Computed properties of Ga4S3Te3 (C2/m)

This crystal was modelled from Sb4S3Te3 (C2/m; itself made from Sb2Te3 by substitution) by replacing Sb by Ga.

How was it computed?
Structure relaxed by r2SCAN+rVV10 in our DFT code. Also run on that structure: LDA (VASP). Relaxed separately: rVV10 (our DFT code).

Computing times, on virtual CPUs of a shared Intel Xeon (Granite Rapids) server
Method | k-points | One run
r2SCAN+rVV10 (our DFT code) | 8×5×8 | 2.3 min on 4 CPUs
r2SCAN+rVV10 (VASP) | 8×5×8 | not given
rVV10 (our DFT code) | 8×5×8 | 2.5 min on 2 CPUs
LDA (VASP) | 8×5×8 | not given
r2SCAN (our DFT code) | 8×5×8 | 2.9 min on 2 CPUs
One run is the wall time to compute the 10-atom cell from scratch, at fixed geometry with those k-points, plus any analysis of its bands, orbitals and charges, which differs between methods.

A machine-learned potential finds that this structure, once disturbed, distorts and gains at least 61 meV per atom. The density of states is a broadened average over interpolated bands, and can be 20% or more from the value at the Fermi level itself. The formation energy's elemental references include the S8 molecule.

What does the calculation predict?
Property | r2SCAN+rVV10 | rVV10 | LDA
Formation energy (eV/atom) | −0.403 | −0.325 | n/a
Volume per atom (Å³) | 24.02 | 24.91 | n/a
Density of states at E_F (states/eV per atom) | 0.22 | 0.31 | 0.28

It has no band gap in r2SCAN+rVV10, and the states at the Fermi level are mainly Te p and S p.

Where are the atoms?
The crystal is monoclinic, C2/m (No. 12), with a = 19.669 Å, b = 3.646 Å, c = 6.762 Å, β = 97.8°. Its sites are S 4i (0.3498, 0, 0.176), 2d (0, 1/2, 1/2); Ga 4i (0.0845, 0, 0.650), 4i (0.6065, 0, 0.121); Te 4i (0.1700, 0, 0.361), 2a (0, 0, 0).